Relaxed structures from a DFT study of Ba on Ti's site in TiO2 (P42/mnm)

They can include metastable forms and reference structures, such as a clean host or a free molecule. Learned potentials proposed many of the starting structures, and made any amorphous part.

A periodic cell (BaO52Ti25, charge -2), relaxed in r2SCAN:
78
Lattice="9.1927 0 -2.9531 0 4.5963 -8.8593 4.5963 9.1927 0" pbc="T T T"
Ti 6.953 6.815 -10.325
O 10.089 8.286 -10.3
O 8.278 10.048 -10.332
Ti 11.38 11.432 -10.326
O 9.999 12.857 -10.251
O 8.23 5.57 -10.013
Ti 4.581 4.692 -8.858
O 1.549 6.242 -8.852
O 3.29 7.892 -8.857
Ti 4.648 9.221 -8.903
O 5.959 10.74 -8.863
O 12.342 12.395 -8.883
O 7.683 12.476 -8.851
Ba 4.798 13.467 -8.877
O 10.613 6.041 -8.837
O 5.907 6.051 -8.83
O 7.77 7.83 -8.828
Ti 9.221 9.127 -8.819
O 10.532 10.57 -8.824
Ti 9.23 4.625 -8.724
O 12.893 10.144 -7.484
O 5.473 3.72 -7.425
Ti 6.911 6.936 -7.365
O 10.096 8.292 -7.366
O 5.523 8.354 -7.419
O 8.277 10.07 -7.394
O 3.711 10.175 -7.418
Ti 11.492 11.551 -7.413
O 3.673 5.5 -7.334
O 8.268 5.521 -7.301
Ti 2.337 6.938 -7.349
Ti 6.968 11.467 -7.332
O 1.107 3.559 -6.813
Ti 4.602 9.27 -5.976
O 10.52 10.628 -5.95
O 7.732 3.248 -5.947
Ti 4.613 4.542 -5.896
Ti 9.148 4.6 -5.854
O 6.004 5.99 -5.92
O 10.561 5.988 -5.946
O 7.784 7.804 -5.914
O 3.219 7.852 -5.888
Ti 9.2 9.237 -5.878
O 3.352 3.115 -5.842
O 6.093 10.502 -5.837
O 12.829 10.174 -4.766
O 5.492 8.265 -4.571
Ti 6.927 2.204 -4.455
Ti 6.844 6.903 -4.458
O 10.057 8.278 -4.503
Ti 2.299 2.308 -4.38
O 5.531 3.702 -4.426
O 10.092 3.693 -4.438
O 3.722 5.509 -4.441
O 8.272 5.455 -4.403
Ti 11.427 6.808 -4.442
Ti 2.361 6.909 -4.411
O 8.32 10.078 -4.376
O 0.911 3.677 -4.294
Ti 4.627 9.215 -3.087
O 7.828 3.098 -2.957
O 3.257 3.235 -2.966
Ti 4.682 4.596 -2.976
O 6.073 5.906 -3.011
O 10.532 5.858 -2.955
O 7.948 7.697 -3.03
O 11.954 7.746 -2.95
Ti 9.204 9.129 -2.952
O 6.062 1.322 -2.947
O 1.44 1.424 -2.948
Ti 9.152 4.547 -2.938
O 3.184 7.784 -2.944
O 5.725 8.152 -2.056
O 3.693 0.914 -1.516
Ti 2.364 2.393 -1.46
O 5.538 3.743 -1.474
O 3.724 5.557 -1.497
Ti 6.992 6.886 -1.508

A periodic cell (BaO52Ti25), relaxed in r2SCAN:
78
Lattice="9.1927 0 -2.9531 0 4.5963 -8.8593 4.5963 9.1927 0" pbc="T T T"
Ti 7.036 6.807 -10.326
O 10.104 8.275 -10.294
O 8.374 10.026 -10.322
Ti 11.422 11.478 -10.318
O 9.945 12.834 -10.303
O 8.305 5.517 -10.199
Ti 4.569 4.642 -8.869
O 5.969 6.001 -8.851
Ti 4.559 9.189 -8.937
O 12.313 12.419 -8.86
Ti 9.205 4.598 -8.836
O 10.615 6.041 -8.793
O 1.473 6.229 -8.848
O 7.805 7.801 -8.845
O 3.246 7.865 -8.836
Ti 9.334 9.1 -8.777
O 10.543 10.573 -8.807
O 5.965 10.665 -8.841
O 7.744 12.371 -8.81
O 12.88 10.154 -7.478
O 5.451 3.715 -7.395
O 3.648 5.477 -7.361
Ti 6.913 6.931 -7.424
O 5.514 8.324 -7.429
O 8.279 10.015 -7.369
O 3.709 10.168 -7.403
Ti 11.408 11.589 -7.387
O 8.269 5.54 -7.345
Ti 2.311 6.883 -7.332
O 10.127 8.293 -7.301
Ti 7.019 11.456 -7.28
O 1.056 3.559 -6.925
O 5.959 5.975 -5.954
Ti 4.64 9.22 -6.042
O 7.722 3.284 -5.941
Ti 4.553 4.563 -5.881
Ti 9.132 4.675 -5.91
O 10.566 6.021 -5.931
O 3.204 7.845 -5.887
O 7.743 7.785 -5.884
O 10.525 10.615 -5.919
O 3.308 3.131 -5.833
Ti 9.145 9.216 -5.824
O 6.068 10.506 -5.825
O 12.845 10.207 -4.721
Ti 6.972 2.248 -4.481
O 10.083 3.725 -4.471
Ti 6.765 6.81 -4.533
O 5.435 8.249 -4.529
Ti 2.225 2.342 -4.357
O 5.511 3.727 -4.429
O 3.723 5.522 -4.421
O 8.276 5.53 -4.367
Ti 11.389 6.824 -4.398
Ti 2.382 6.905 -4.399
O 9.947 8.223 -4.385
O 8.304 10.115 -4.372
O 0.888 3.714 -4.324
Ti 4.517 9.295 -3.198
O 3.228 3.233 -2.954
O 7.818 3.155 -2.953
Ti 4.662 4.536 -2.961
Ti 9.232 4.499 -2.976
O 6.038 1.379 -2.944
O 1.383 1.463 -2.936
O 6.029 5.944 -2.938
O 10.569 5.868 -2.935
O 3.262 7.811 -2.865
O 11.996 7.792 -2.926
O 7.61 7.919 -2.941
Ti 9.269 9.308 -2.93
O 6.419 8.324 -2.195
O 3.697 0.951 -1.464
O 5.526 3.731 -1.466
O 3.698 5.551 -1.473
Ti 2.318 2.378 -1.44
Ti 7.027 6.599 -1.408
Ba 4.954 8.702 -0.269

A periodic cell (BaO52Ti25), relaxed in r2SCAN:
78
Lattice="9.1927 0 -2.9531 0 4.5963 -8.8593 4.5963 9.1927 0" pbc="T T T"
Ba 8.767 4.993 -11.568
Ti 11.417 11.393 -10.453
Ti 6.55 6.972 -10.415
O 10.109 8.256 -10.354
O 10.102 12.858 -10.36
O 8.235 10.008 -10.314
O 8.287 6.422 -9.63
O 12.377 12.5 -8.959
Ti 4.568 4.595 -8.892
O 1.706 6.015 -8.884
O 5.91 6.023 -8.877
O 7.894 7.611 -8.894
O 3.265 7.867 -8.882
Ti 9.27 9.283 -8.876
O 10.59 10.588 -8.863
O 5.93 10.674 -8.863
O 7.774 12.406 -8.88
Ti 4.554 9.27 -8.832
Ti 9.352 4.562 -8.613
O 5.502 3.713 -7.46
O 5.554 8.313 -7.456
O 8.237 9.977 -7.461
O 12.915 10.143 -7.507
Ti 11.613 11.569 -7.502
O 3.745 5.493 -7.374
Ti 2.39 6.914 -7.416
O 10.108 8.275 -7.409
O 3.688 10.079 -7.355
Ti 6.845 11.549 -7.38
O 8.277 5.47 -7.289
Ti 6.826 6.791 -7.285
O 0.996 3.614 -7.08
O 7.717 3.274 -5.977
Ti 4.582 4.488 -5.965
O 10.565 5.939 -5.967
Ti 9.2 9.194 -5.978
O 10.469 10.657 -6.032
O 3.289 3.118 -5.903
O 1.474 5.966 -5.93
O 5.982 5.959 -5.885
O 3.251 7.8 -5.908
O 7.778 7.757 -5.928
Ti 4.683 9.199 -5.915
O 6.073 10.525 -5.886
Ti 9.188 4.614 -5.779
O 12.731 10.213 -4.886
Ti 6.787 2.318 -4.593
O 3.685 5.489 -4.492
Ti 11.406 6.823 -4.478
Ti 2.333 6.942 -4.476
O 5.517 8.267 -4.48
O 10.102 8.27 -4.497
Ti 2.38 2.188 -4.4
O 10.06 3.622 -4.41
O 5.479 3.717 -4.432
O 8.26 5.461 -4.396
Ti 6.889 6.896 -4.409
O 8.33 10.046 -4.44
O 0.923 3.643 -4.336
O 6.058 1.303 -3.001
O 1.458 1.379 -2.966
O 7.74 3.107 -3.003
O 3.249 3.197 -2.994
Ti 4.511 4.698 -3.025
O 10.475 5.912 -2.984
O 5.976 6.001 -2.978
O 12.297 7.514 -3.013
O 3.195 7.741 -2.988
O 7.829 7.744 -2.969
Ti 9.179 9.083 -2.978
Ti 4.581 9.172 -2.981
Ti 9.071 4.484 -2.877
O 3.775 0.912 -1.564
O 5.511 8.291 -1.63
Ti 2.343 2.319 -1.489
O 5.492 3.82 -1.488
O 3.645 5.465 -1.525
Ti 6.765 6.973 -1.461

A periodic cell (BaO52Ti25, charge -2), relaxed in r2SCAN:
78
Lattice="9.1927 0 -2.9531 0 4.5963 -8.8593 4.5963 9.1927 0" pbc="T T T"
O 8.305 10.081 -10.359
Ti 6.945 6.823 -10.324
O 10.029 8.222 -10.332
Ti 11.308 11.364 -10.298
O 8.253 5.584 -10.084
O 9.86 12.749 -10.114
Ti 4.468 4.739 -8.882
O 1.522 6.031 -8.876
O 5.901 6.039 -8.857
O 3.206 7.857 -8.875
Ti 4.606 9.17 -8.913
O 5.968 10.723 -8.894
O 12.302 12.388 -8.949
Ba 4.506 13.15 -8.895
Ti 9.287 4.699 -8.767
O 10.608 6.058 -8.813
O 7.732 7.831 -8.847
Ti 9.185 9.085 -8.842
O 10.528 10.541 -8.826
O 7.639 12.505 -8.826
O 8.257 10.081 -7.452
O 12.888 10.152 -7.487
O 3.717 10.252 -7.458
O 5.469 3.742 -7.415
Ti 2.244 6.901 -7.413
Ti 6.877 6.874 -7.363
O 5.471 8.348 -7.439
O 10.086 8.299 -7.403
Ti 6.915 11.47 -7.356
Ti 11.47 11.617 -7.445
O 3.66 5.517 -7.306
O 8.254 5.508 -7.328
O 1.111 3.627 -6.895
O 7.719 3.249 -5.958
O 10.565 5.956 -5.984
O 7.719 7.84 -5.962
Ti 4.61 9.308 -5.973
O 10.522 10.641 -5.961
O 3.353 3.111 -5.863
Ti 9.186 4.523 -5.902
Ti 4.615 4.565 -5.906
O 5.999 5.992 -5.915
O 3.19 7.87 -5.944
Ti 9.122 9.322 -5.907
O 6.087 10.517 -5.86
O 9.961 8.184 -4.702
O 12.858 10.2 -4.722
O 5.467 8.277 -4.568
Ti 6.908 2.21 -4.476
O 10.037 3.619 -4.454
Ti 11.316 6.727 -4.506
Ti 6.883 6.956 -4.46
Ti 2.438 2.314 -4.381
O 5.512 3.727 -4.411
O 3.715 5.539 -4.441
O 8.286 5.47 -4.443
Ti 2.41 7.031 -4.449
O 8.368 10.073 -4.361
O 0.911 3.673 -4.349
O 7.989 7.699 -3.064
Ti 4.65 9.274 -3.076
O 6.047 1.33 -2.967
O 1.438 1.436 -3.001
O 7.767 3.137 -2.964
Ti 9.09 4.545 -2.993
Ti 4.67 4.671 -2.989
O 10.597 5.741 -2.98
O 6.065 5.957 -3.004
O 11.401 7.96 -2.952
Ti 9.5 8.936 -2.976
O 3.229 3.25 -2.944
O 3.176 7.796 -2.91
O 5.778 8.252 -2.013
O 3.731 0.901 -1.565
Ti 2.326 2.262 -1.474
O 5.491 3.75 -1.486
O 3.718 5.635 -1.469
Ti 7.02 6.942 -1.51

A periodic cell (BaO128Ti63, charge -2), relaxed in r2SCAN:
192
Lattice="-9.1927 -9.1927 0 9.1927 -9.1927 0 0 -9.1927 11.8124" pbc="T T T"
O 1.446 -16.694 -0.001
Ti -0.007 -13.789 0.002
Ti 4.572 -13.793 0.002
O 1.385 -12.39 -0.001
O 3.183 -10.588 -0.001
O -6.085 -10.549 -0.001
Ti -0.015 -9.186 -0.001
Ti 4.597 -9.22 0.002
O 6.056 -7.865 0
O -3.234 -7.774 -0.001
O -1.424 -5.96 -0.001
O 3.199 -5.994 -0.001
Ti 4.673 -4.678 -0.001
O 1.356 -3.102 0
O -3.713 -10.09 1.447
Ti -2.221 -16.17 1.488
Ti 2.31 -16.043 1.485
O -3.683 -14.712 1.487
O 0.909 -14.638 1.507
O -5.466 -12.924 1.473
O -0.922 -12.895 1.464
O 3.679 -12.882 1.483
Ti -6.819 -11.56 1.524
Ti -2.306 -11.492 1.473
Ti 2.292 -11.494 1.482
Ti 6.81 -11.537 1.487
O 0.889 -10.089 1.46
O 5.408 -10.124 1.52
O -5.537 -8.308 1.495
O -0.918 -8.281 1.457
O 3.693 -8.275 1.457
Ti -2.32 -6.873 1.484
Ti 2.291 -6.89 1.471
O -3.714 -5.503 1.502
O 0.891 -5.481 1.45
O -0.89 -3.649 1.486
O -0.951 -17.427 1.801
O -8.083 -10.269 2.07
O 1.382 -12.381 2.949
O -1.412 -10.59 2.933
Ti -0.011 -9.187 2.923
O -3.209 -7.793 2.94
O 1.389 -7.787 2.931
O -1.409 -5.98 2.938
O 3.191 -5.993 2.95
O -3.251 -16.964 2.994
O 1.399 -16.95 2.978
O 3.196 -15.158 2.994
O -1.429 -15.139 2.996
Ti -4.578 -13.818 2.955
Ti -0.024 -13.794 2.966
Ti 4.581 -13.792 2.964
O -7.705 -12.529 3.021
O -3.207 -12.392 2.951
O 5.951 -12.402 3.003
O -5.845 -10.694 3.028
O 3.172 -10.581 2.952
O 7.754 -10.601 2.957
Ti -4.609 -9.227 2.958
Ti 4.585 -9.147 2.96
Ti 0.011 -4.571 2.956
Ti 0.019 -18.394 3.094
O 3.677 -17.499 4.423
Ti -2.303 -16.076 4.446
Ti 2.293 -16.088 4.436
O -3.699 -14.692 4.446
O 0.882 -14.684 4.437
O 5.487 -14.692 4.425
O -0.902 -12.866 4.442
O 3.68 -12.887 4.435
O 8.299 -12.871 4.422
Ti -2.312 -11.493 4.431
Ti 2.298 -11.486 4.41
Ti 6.893 -11.462 4.425
O -3.67 -10.066 4.444
O 0.89 -10.093 4.379
O 5.485 -10.077 4.433
O -0.918 -8.279 4.371
O 3.662 -8.297 4.443
Ti -2.325 -6.88 4.412
Ti 2.282 -6.881 4.431
O 0.866 -5.523 4.438
O -0.92 -17.474 4.547
O -5.482 -12.914 4.451
Ti -6.892 -11.502 4.465
O 0.917 -19.309 4.601
Ti -0.018 -9.179 5.833
O -1.414 -19.78 5.922
Ti 4.591 -18.378 5.905
O -3.223 -16.97 5.924
O 1.388 -16.976 5.924
O 5.969 -16.971 5.885
O -6.002 -15.188 5.893
O -1.419 -15.169 5.925
O 3.191 -15.188 5.917
O 7.772 -15.168 5.886
Ti -4.608 -13.777 5.904
Ti -0.012 -13.785 5.906
Ti 4.583 -13.77 5.91
Ti 9.184 -13.787 5.903
O -7.784 -12.415 5.922
O -3.203 -12.39 5.898
O 1.408 -12.415 5.889
O 5.989 -12.389 5.911
O -5.976 -10.609 5.925
O -1.414 -10.588 5.887
O 3.216 -10.61 5.887
Ti 4.591 -9.189 5.906
O 1.386 -7.784 5.885
Ti -0.011 -18.375 5.976
O 0.915 -10.116 7.209
Ti 2.289 -11.498 7.349
O -0.921 -8.282 7.264
O -0.903 -22.058 7.37
Ti -2.311 -20.683 7.375
Ti 2.299 -20.683 7.405
O -3.67 -19.257 7.366
O 0.891 -19.286 7.433
O -5.517 -17.499 7.388
O -0.918 -17.472 7.439
O 3.663 -17.49 7.368
Ti -6.912 -16.086 7.375
Ti -2.325 -16.076 7.394
Ti 2.289 -16.084 7.381
Ti 6.883 -16.073 7.363
O -8.312 -14.683 7.375
O -3.704 -14.692 7.388
O 0.866 -14.717 7.372
O 5.492 -14.691 7.365
O -5.511 -12.888 7.376
O -0.892 -12.873 7.389
O 3.709 -12.913 7.362
Ti -2.297 -11.464 7.38
O -3.705 -10.077 7.377
Ti 0.015 -9.199 8.717
Ti -4.617 -18.412 8.849
O -7.795 -16.951 8.833
O 5.941 -16.965 8.816
O -5.996 -15.159 8.815
O 7.763 -15.141 8.814
Ti 0.024 -13.774 8.847
O 1.487 -12.53 8.79
O -3.242 -12.402 8.806
O 3.347 -10.693 8.781
Ti -0.036 -22.982 8.853
O -3.208 -21.583 8.858
O 1.381 -21.574 8.862
O -1.413 -19.782 8.877
O 3.174 -19.774 8.859
Ti -0.017 -18.381 8.888
Ti 4.591 -18.354 8.854
O -3.21 -16.986 8.87
O 1.389 -16.98 8.878
O -1.408 -15.175 8.872
O 3.191 -15.185 8.861
Ti -4.611 -13.792 8.851
Ti 4.611 -13.812 8.857
O -1.438 -10.604 8.851
O 1.11 -10.271 9.739
O 8.24 -17.429 10.011
O 0.909 -23.83 10.305
O -0.923 -22.087 10.349
O 3.679 -22.075 10.33
Ti -2.314 -20.681 10.335
Ti 2.288 -20.688 10.332
O 5.409 -19.317 10.292
O -5.537 -17.501 10.315
Ti 6.966 -16.174 10.322
Ti -2.318 -16.063 10.32
Ti 2.3 -16.09 10.338
Ti -6.884 -16.032 10.327
O -3.713 -14.694 10.311
O 5.509 -14.712 10.323
O 3.725 -12.923 10.339
O -0.89 -12.845 10.325
Ti 2.377 -11.551 10.291
Ti -2.374 -11.547 10.318
O -3.714 -19.282 10.363
O 0.888 -19.282 10.35
O -0.918 -17.474 10.355
O 3.694 -17.468 10.353
O 0.891 -14.673 10.361
O -1.35 -24.442 11.811
O -3.203 -21.594 11.811
O -1.41 -19.784 11.811
O 7.394 -19.824 11.809
Ti -4.604 -18.347 11.809
O 1.389 -16.98 11.811
O -5.921 -15.171 11.81
Ti -0.019 -13.787 11.809
O -3.225 -12.515 11.811
Ba 0.262 -9.54 11.811

A periodic cell (BaO128Ti63), relaxed in r2SCAN:
192
Lattice="-9.1927 -9.1927 0 9.1927 -9.1927 0 0 -9.1927 11.8124" pbc="T T T"
Ti -0.044 -13.847 0.009
O 1.411 -12.411 0.004
O -1.374 -10.612 0.008
O -6.03 -10.539 0.008
Ti 0.01 -9.198 0.044
O -7.524 -7.754 0.002
O -3.181 -7.8 0.01
O 1.418 -7.797 0.001
O -1.377 -6.001 0.007
O 3.208 -5.973 0.002
Ti -4.574 -4.624 0.017
O 1.354 -3.138 0.006
Ba -0.471 -17.974 0.264
Ti -2.627 -15.985 1.413
Ti 6.871 -11.577 1.442
Ti 2.331 -11.502 1.445
O 3.726 -8.294 1.446
Ti 2.408 -16.075 1.465
O 0.932 -14.706 1.457
O -3.737 -14.579 1.474
O -0.909 -12.955 1.485
O -5.525 -12.859 1.491
O 3.713 -12.886 1.493
Ti -2.291 -11.506 1.469
Ti -6.968 -11.409 1.492
O -3.674 -10.108 1.462
O 0.931 -10.104 1.475
O 5.534 -10.092 1.455
O -5.42 -8.282 1.504
O -0.885 -8.302 1.478
Ti -2.28 -6.891 1.489
Ti 2.314 -6.893 1.47
O -3.667 -5.495 1.493
O 0.927 -5.488 1.463
O -0.901 -3.743 1.512
O -8.213 -10.136 1.795
O -0.884 -16.544 2.205
O -3.268 -16.955 2.95
O -1.282 -15.36 2.946
Ti 0.145 -13.735 2.949
O -3.212 -12.378 2.95
O 1.427 -12.388 2.943
O -1.367 -10.624 2.941
O 3.218 -10.597 2.941
O 7.802 -10.493 2.909
Ti 4.595 -9.223 2.949
O 1.419 -7.794 2.939
O 1.494 -17.006 2.979
O 3.25 -15.166 2.985
Ti 4.633 -13.759 2.973
Ti -4.653 -13.726 2.97
O -7.745 -12.434 3.005
O 6.023 -12.391 2.997
O -5.924 -10.622 3.007
Ti -4.575 -9.244 2.959
Ti 0.018 -9.203 2.966
O -3.171 -7.8 2.953
O -1.368 -6.001 2.952
O 3.219 -5.987 2.952
Ti 0.05 -4.597 2.964
Ti 0.155 -18.407 3.219
O 3.734 -17.498 4.434
Ti 2.375 -16.07 4.439
O -3.649 -14.689 4.398
O 0.935 -14.702 4.424
O 5.519 -14.679 4.431
O -0.92 -12.979 4.372
O 3.707 -12.872 4.424
O 8.334 -12.854 4.418
Ti -2.277 -11.515 4.423
Ti 6.98 -11.425 4.398
O -3.646 -10.095 4.443
O 0.931 -10.097 4.396
O 5.524 -10.074 4.425
O -0.889 -8.299 4.404
O 3.699 -8.315 4.426
Ti -2.284 -6.892 4.392
Ti 2.313 -6.908 4.433
O 0.912 -5.512 4.444
Ti -2.391 -16.193 4.547
O -5.469 -12.907 4.473
Ti -6.825 -11.556 4.456
Ti 2.333 -11.484 4.457
O 0.952 -19.296 4.556
O -0.909 -17.511 4.57
O -1.371 -19.775 5.926
O 1.421 -16.987 5.917
O 5.988 -16.963 5.884
O -5.957 -15.201 5.89
O -1.41 -15.22 5.902
O 3.228 -15.185 5.921
O 7.794 -15.155 5.881
Ti -9.171 -13.774 5.912
Ti -4.532 -13.845 5.939
Ti -0.004 -13.827 5.897
Ti 4.648 -13.76 5.903
O -7.761 -12.4 5.924
O -3.181 -12.414 5.89
O 1.39 -12.398 5.879
O 6.022 -12.364 5.883
O -5.95 -10.609 5.922
O -1.36 -10.634 5.877
O 3.206 -10.604 5.902
Ti -4.563 -9.188 5.905
Ti 0.02 -9.202 5.895
Ti 4.57 -9.238 5.913
O 1.421 -7.797 5.893
O -3.219 -17.01 5.959
Ti 0.016 -18.34 6.06
Ti 6.919 -16.084 7.309
O 0.914 -10.099 7.315
O -0.918 -8.272 7.268
O -0.865 -22.055 7.375
Ti -2.285 -20.694 7.362
Ti 2.365 -20.676 7.387
O -3.684 -19.295 7.376
O 0.933 -19.296 7.439
O -5.478 -17.495 7.375
O 3.688 -17.515 7.368
Ti -6.883 -16.087 7.383
Ti 2.323 -16.092 7.385
O -8.289 -14.694 7.38
O -3.667 -14.711 7.39
O 0.905 -14.713 7.363
O 5.49 -14.646 7.362
O -5.47 -12.906 7.369
O -0.889 -12.924 7.362
O 3.691 -12.869 7.359
Ti -2.275 -11.503 7.371
Ti 2.269 -11.509 7.406
O -3.657 -10.083 7.38
O -0.883 -17.479 7.451
Ti -2.267 -16.066 7.465
Ti -4.595 -18.409 8.848
Ti 4.623 -18.371 8.846
O -7.749 -16.986 8.835
O 5.888 -16.892 8.783
O -5.959 -15.178 8.825
O 7.717 -15.064 8.785
Ti 4.582 -13.759 8.83
O -3.201 -12.428 8.807
O 1.389 -12.393 8.847
O -1.387 -10.639 8.833
O 3.198 -10.581 8.836
Ti -0.013 -9.179 8.83
Ti 0.013 -22.976 8.867
O -3.185 -21.581 8.857
O 1.419 -21.604 8.859
O -1.382 -19.783 8.871
O 3.226 -19.8 8.872
Ti 0.036 -18.415 8.944
O -3.172 -17.001 8.87
O 1.417 -16.989 8.879
O -1.371 -15.207 8.876
O 3.208 -15.179 8.857
Ti -4.6 -13.789 8.881
Ti 0.034 -13.789 8.854
O 8.139 -17.319 9.881
Ti 6.823 -15.966 10.203
O 0.893 -10.071 10.195
O 0.884 -23.925 10.327
O -0.882 -22.084 10.346
O 3.705 -22.093 10.325
Ti -2.287 -20.682 10.325
Ti 2.292 -20.747 10.322
O -3.688 -19.299 10.343
O 5.541 -19.275 10.315
O -5.433 -17.471 10.312
O 3.715 -17.493 10.344
Ti -6.864 -16.094 10.325
Ti 2.317 -16.085 10.336
O -3.672 -14.701 10.33
O 0.93 -14.68 10.343
O 5.439 -14.633 10.341
O -0.915 -12.96 10.298
O 3.657 -12.831 10.302
Ti -2.303 -11.541 10.305
Ti 2.181 -11.343 10.35
O 0.927 -19.305 10.364
O -0.881 -17.498 10.362
Ti -2.299 -16.102 10.371
O -1.431 -24.415 11.78
O -3.207 -21.575 11.805
O 5.927 -21.615 11.803
O 3.225 -19.81 11.8
Ti -4.588 -18.389 11.801
Ti 4.572 -18.443 11.795
O 6.045 -17.022 11.786
O -5.942 -15.128 11.806
Ti 0.011 -13.783 11.806
Ti 4.462 -13.635 11.756
O -1.422 -10.903 11.784

A periodic cell (BaO128Ti63, charge -2), relaxed in r2SCAN:
192
Lattice="-9.1927 -9.1927 0 9.1927 -9.1927 0 0 -9.1927 11.8124" pbc="T T T"
O 1.442 -16.941 0.003
O -1.358 -15.209 0.002
Ti -4.488 -13.851 -0.001
O -3.171 -12.392 0.002
O 1.415 -12.373 0.002
O -1.378 -10.582 0.003
O 3.26 -10.602 0.002
O -5.999 -10.546 0.002
O 6.863 -10.427 0.002
Ti 4.947 -9.419 0.001
Ti 0.006 -9.175 -0.001
Ti -4.561 -9.137 0.001
O 6.081 -7.865 -0.001
O -3.192 -7.767 0.002
O 1.424 -7.779 0.002
O -6.003 -6.013 0.003
O 3.224 -5.98 0.002
O -1.397 -5.936 0.002
Ti -4.661 -4.67 0.002
O -3.176 -3.442 0.004
O 1.413 -3.078 0.002
Ba -0.045 -0.671 0.003
O 3.762 -8.28 1.426
O -0.859 -3.572 1.446
Ti -2.171 -16.14 1.499
Ti 2.236 -16.132 1.465
O -3.659 -14.701 1.488
O 0.903 -14.683 1.484
O -5.435 -12.909 1.479
O -0.888 -12.883 1.472
O 3.704 -12.881 1.481
Ti 6.74 -11.64 1.53
Ti -6.76 -11.513 1.518
Ti -2.284 -11.477 1.48
Ti 2.346 -11.458 1.479
O -3.671 -10.076 1.453
O 0.917 -10.078 1.456
O -5.5 -8.302 1.504
O -0.884 -8.266 1.463
Ti -2.284 -6.867 1.489
Ti 2.379 -6.942 1.466
O -3.734 -5.539 1.504
O 0.914 -5.459 1.462
O -0.902 -17.414 1.749
O 5.326 -10.218 1.697
O -8.002 -10.158 1.996
Ti -4.554 -13.812 2.949
O 1.41 -12.392 2.938
O -1.382 -10.579 2.939
O 7.766 -10.607 2.904
Ti 0.02 -9.188 2.933
O -3.165 -7.786 2.946
O 1.432 -7.788 2.929
O 3.229 -5.992 2.948
O -1.399 -5.938 2.929
Ti 0.034 -4.518 2.946
O -3.221 -16.952 2.994
O 1.395 -16.935 3.02
O 3.188 -15.173 2.967
O -1.401 -15.139 3.001
Ti 0.022 -13.796 2.962
Ti 4.558 -13.843 2.966
O -7.702 -12.464 2.996
O -3.177 -12.381 2.958
O 5.963 -12.424 3.028
O -5.81 -10.676 3.04
O 3.14 -10.545 2.984
Ti -4.575 -9.193 2.959
Ti 4.528 -9.064 2.956
Ti 0.062 -18.366 3.06
O 3.704 -17.48 4.416
O 0.909 -14.662 4.449
O 5.492 -14.692 4.427
O -5.466 -12.907 4.447
O -0.879 -12.86 4.439
O 3.687 -12.889 4.433
O 8.32 -12.843 4.418
Ti -2.288 -11.483 4.435
Ti 2.299 -11.496 4.407
Ti 6.919 -11.373 4.429
O -3.638 -10.057 4.445
O 0.896 -10.089 4.397
O -0.883 -8.256 4.374
Ti -2.283 -6.854 4.416
Ti 2.279 -6.839 4.427
O 0.889 -5.49 4.414
O -0.904 -17.473 4.533
Ti -2.292 -16.086 4.454
Ti 2.346 -16.056 4.455
O -3.671 -14.676 4.451
Ti -6.855 -11.485 4.466
O 5.511 -10.053 4.451
O 3.671 -8.275 4.483
O 0.934 -19.294 4.573
Ti -0.007 -22.939 5.891
O -1.387 -19.765 5.923
Ti -4.581 -18.379 5.905
O -3.195 -16.957 5.934
O 1.401 -16.954 5.929
O 5.998 -16.957 5.879
O -5.985 -15.165 5.885
O -1.391 -15.153 5.932
O 3.207 -15.166 5.928
O 7.801 -15.152 5.885
Ti -0.005 -13.754 5.912
Ti -4.554 -13.734 5.903
Ti 4.625 -13.73 5.913
O -7.772 -12.4 5.909
O -3.178 -12.371 5.912
O 1.419 -12.397 5.907
O 6.014 -12.371 5.905
O -5.955 -10.603 5.926
O -1.386 -10.573 5.895
O 3.235 -10.602 5.888
Ti -4.569 -9.189 5.905
Ti 0.02 -9.144 5.85
O 1.401 -7.759 5.888
Ti 0.028 -18.35 5.96
O 0.933 -10.097 7.241
O 3.673 -17.466 7.329
O -0.907 -8.278 7.283
O -0.879 -22.052 7.377
Ti -2.287 -20.679 7.386
Ti 2.301 -20.686 7.41
O 0.895 -19.284 7.42
O -3.639 -19.248 7.368
O -5.487 -17.477 7.399
O -0.884 -17.449 7.439
Ti 6.892 -16.076 7.361
Ti -6.849 -16.047 7.361
Ti -2.288 -16.048 7.395
Ti 2.279 -16.036 7.389
O -8.283 -14.661 7.365
O -3.702 -14.692 7.39
O 0.888 -14.682 7.402
O 5.517 -14.675 7.363
O -5.504 -12.89 7.381
O 3.725 -12.905 7.368
O -0.869 -12.844 7.398
Ti 2.319 -11.469 7.353
Ti -2.258 -11.379 7.397
O -3.681 -10.055 7.365
Ti 0.026 -22.994 8.849
O 3.139 -19.738 8.831
Ti -4.565 -18.384 8.849
Ti 4.534 -18.265 8.848
O 5.971 -16.953 8.823
O -7.795 -16.931 8.794
O -6.006 -15.173 8.85
O 7.791 -15.137 8.812
O 1.49 -12.461 8.819
O -3.23 -12.425 8.786
O 3.383 -10.676 8.775
Ti 0.057 -9.165 8.754
O -3.179 -21.571 8.859
O 1.412 -21.584 8.876
O -1.384 -19.771 8.878
Ti 0.011 -18.363 8.879
O -3.166 -16.978 8.87
O 1.432 -16.982 8.886
O 3.227 -15.185 8.868
O -1.4 -15.131 8.885
Ti -4.647 -13.834 8.851
Ti 4.628 -13.802 8.861
Ti 0.043 -13.71 8.87
O -1.425 -10.601 8.914
O 1.189 -10.154 9.818
O 5.322 -19.415 10.118
O 8.293 -17.409 10.067
O 0.902 -23.877 10.33
O -0.889 -22.074 10.341
O 3.706 -22.072 10.336
Ti -2.282 -20.666 10.338
Ti 2.336 -20.645 10.341
O -5.5 -17.494 10.312
Ti 7.016 -16.138 10.318
Ti -2.286 -16.042 10.325
O -3.734 -14.73 10.312
O 5.533 -14.699 10.324
O 3.755 -12.907 10.338
Ti -2.461 -11.647 10.294
Ti 2.435 -11.496 10.297
O -3.672 -19.268 10.362
O 0.916 -19.272 10.357
O -0.885 -17.457 10.352
O 3.765 -17.475 10.386
Ti -6.954 -16.144 10.354
Ti 2.396 -16.143 10.354
O 0.917 -14.653 10.352
O -0.863 -12.761 10.37
Ti 0.016 -22.932 11.807
Ti 0.068 -13.824 11.805
